Relaxed structures: SbGaSe2Te

In a sheet of SbGaSe2Te, a fraction x of the Ga atoms was replaced by In. Every composition used one cell of 15 atoms with 3 of these sites, and the atoms and the in-plane lattice relaxed.

A sheet of SbGaSe2Te, relaxed in PBEsol (GPAW):
15
Lattice="0 6.7759 0 -5.8681 -3.3879 0 0 0 19.6179" pbc="T T F"
Se -1.956 -1.129 6.529
Se -3.912 2.259 6.529
Se 0 2.259 6.529
Ga -3.912 -2.259 7.71
Ga -1.956 1.129 7.71
Ga 0 4.517 7.71
Se -3.912 0 9.394
Se 0 0 9.394
Se -1.956 3.388 9.394
Sb -1.956 -1.129 11.258
Sb -3.912 2.259 11.258
Sb 0 2.259 11.258
Te -3.912 -2.259 13.095
Te -1.956 1.129 13.095
Te 0 4.517 13.095

A sheet of Sb3InGa2Se6Te3, unstable to distortion according to a learned potential, relaxed in PBEsol (GPAW):
15
Lattice="0 6.8539 0 -5.9357 -3.427 0 0 0 19.6973" pbc="T T F"
Se -1.86 -1.074 6.525
Se -3.957 2.148 6.525
Se -0.118 2.353 6.525
In -3.957 -2.285 7.72
Ga -1.979 1.142 7.74
Ga 0 4.569 7.74
Se -3.957 0.037 9.458
Se -0.032 -0.018 9.458
Se -1.947 3.409 9.458
Sb -5.923 -1.149 11.305
Sb -1.991 -1.149 11.305
Sb -3.957 2.299 11.305
Te -3.957 -2.285 13.137
Te -1.979 1.142 13.114
Te 0 4.569 13.114

A sheet of Sb3In2GaSe6Te3, relaxed in PBEsol (GPAW):
15
Lattice="0 6.9313 0 -6.0027 -3.4657 0 0 0 19.7679" pbc="T T F"
Se -4.11 2.248 6.517
Se 0 2.435 6.517
Se -1.893 5.714 6.517
Ga 0 4.621 7.741
In -4.002 -2.31 7.775
In -2.001 1.155 7.775
Se -4.034 0.019 9.524
Se -1.969 3.484 9.524
Se 0 6.894 9.524
Sb -2.013 -1.148 11.354
Sb -3.989 2.318 11.354
Sb 0 2.296 11.354
Te 0 4.621 13.133
Te -4.002 -2.31 13.157
Te -2.001 1.155 13.157

A sheet of SbInSe2Te, relaxed in PBEsol (GPAW):
15
Lattice="0 7.0044 0 -6.066 -3.5022 0 0 0 19.8384" pbc="T T F"
Se -2.022 -1.167 6.506
Se -4.044 2.335 6.506
Se 0 2.335 6.506
In -4.044 -2.335 7.796
In -2.022 1.167 7.796
In 0 4.67 7.796
Se -4.044 0 9.589
Se 0 0 9.589
Se -2.022 3.502 9.589
Sb -2.022 -1.167 11.403
Sb -4.044 2.335 11.403
Sb 0 2.335 11.403
Te -4.044 -2.335 13.179
Te -2.022 1.167 13.179
Te 0 4.67 13.179
